Orthorhombic YHfCo11 from first principles

The starting structure is that of YTiCo11 (Imm2), with Ti replaced by Hf.

Method
The geometry is from PBEsol (420 eV cutoff) under symmetry constraints. Values from the machine-learned potential PET-OMat-S follow a separate relaxation.

Computing times, on virtual CPUs of a shared Intel Xeon (Granite Rapids) server
Method | k-points | One run
PBEsol | 8×8×8 | 3.4 min on 16 CPUs
PET-OMat-S | n/a | under 1 s on 1 CPU
One run is the wall time to compute the 13-atom cell from scratch, at fixed geometry with those k-points, plus any analysis of its bands, orbitals and charges, which differs between methods.

The density of states is a broadened average over interpolated bands, and can be 20% or more from the value at the Fermi level itself. The spins were started parallel, and another order may lie lower.

Structure
The crystal is orthorhombic (Imm2). Its primitive cell in POSCAR format:
YHfCo11
1.0
4.1296 4.1577 2.3185
4.1296 -4.1577 -2.3185
-4.1296 4.1577 -2.3185
Co Y Hf
11 1 1
Direct
0.7728 0.2728 0.5
0.2165 0.7165 0.5
0.2128 0.5009 0.7119
0.789 0.5009 0.2881
0.5016 0.9922 0.0022
0.5016 0.4995 0.5094
0.9901 0.9922 0.4906
0.9901 0.4995 0.9978
0.6587 0.6587 0
0.6455 0.0026 0.6429
0.3597 0.0026 0.3571
0.9911 0.9911 0
0.3703 0.3703 0

Properties
Property | PBEsol | PET-OMat-S
Formation energy (eV/atom) | −0.116 | −0.122
Spin moment per atom (μB) | 1.12 | n/a
Volume per atom (Å³) | 12.25 | 12.74
Bulk modulus (GPa) | n/a | 151
Density of states within 0.4 eV of E_F (states/eV per atom) | 1.22 | n/a

It has no band gap in PBEsol, and the states at the Fermi level are mainly Co d.

Stability
At 0 K, PET-OMat-S finds no imaginary vibration at the zone centre.